CoIrPt4 (Cmmm)

CoIrPt4 was modelled from RhPt2 (I4/mmm) by making a 1 + 1 superlattice of Rh and Co (110) planes ({100} on the underlying cubic axes), then replacing Rh by Ir.

PBEsol: plane-wave DFT (VASP), gave the structure
MACE-MPA-0: machine-learned potential, relaxed for itself

Computing times, on virtual CPUs of a shared Intel Xeon server
Method | k-points | One run
PBEsol (VASP) | 10×10×10 | not given
LAK (VASP) | 10×10×10 | not given
MACE-MPA-0 | n/a | under 1 s on 1 CPU
PBEsol+DMFT (w2dynamics) | 10×10×10 | 10 min on 8 CPUs
One run is the wall time to compute the 6-atom cell from scratch, at fixed geometry with those k-points, plus any analysis of its bands, orbitals and charges, which differs between methods. DMFT's k-points and times are for primitive cells, which can have fewer atoms, and one run covers its bands and all the iterations of its loop.

The anisotropy is the energy with the spins across an axis, as a mean over such directions, less that with them along it. Here that axis is the orthorhombic axis of 11.60 Å. It is the spin-orbit part alone, with no dipolar or shape energy, for a perfectly ordered crystal at 0 K, from the magnetic force theorem on a finer k-mesh than the one listed (in the first method, 17×17×17). In tests on 17 metals, PBEsol gave the measured sign for 16, but came within a factor of two for only 10. Bulk CoIrPt4 was computed with parallel spins. At its relaxed geometry under PBEsol, one antiparallel start ends within 15 meV per magnetic atom, so the true order is left open.

data_CoIrPt4
_symmetry_space_group_name_H-M 'Cmmm'
_symmetry_Int_Tables_number 65
_cell_length_a 3.832
_cell_length_b 11.603
_cell_length_c 3.836
_cell_angle_alpha 90
_cell_angle_beta 90
_cell_angle_gamma 90
loop_
_atom_site_label
_atom_site_fract_x
_atom_site_fract_y
_atom_site_fract_z
Co1 0 0 0
Ir1 0 0.5 0.5
Pt1 0 0.3409 0
Pt2 0 0.1611 0.5

Property | Method and value
Formation energy (eV/atom) | PBEsol gives −0.013, MACE-MPA-0 gives −0.015
Spin moment per atom (μB) | PBEsol gives 0.51
Volume per atom (Å³) | PBEsol gives 14.21, MACE-MPA-0 gives 14.80
Magnetocrystalline anisotropy (positive for an easy axis), in meV/atom | PBEsol gives −0.759

It has no band gap in PBEsol, and the states at the Fermi level are mainly Pt d, Co d and Ir d. LAK in the program VASP disagrees on the spin moment per atom, giving 0.79 μB. TM in the program VASP has no result, as it failed a test of convergence. Dynamical mean-field theory (PBEsol+DMFT in w2dynamics; U = 7.3 eV and J = 0.88 eV on Co d) describes the paramagnet at 600 K. Such results depend on U and J. The paramagnet is a metal whose quasiparticles are damped, so its mass enhancement is rough. It has a mass enhancement of 2.0 and unscreened d moments of up to 1.4 μB.

At 0 K, MACE-MPA-0 finds no imaginary vibration in a supercell of 48 atoms.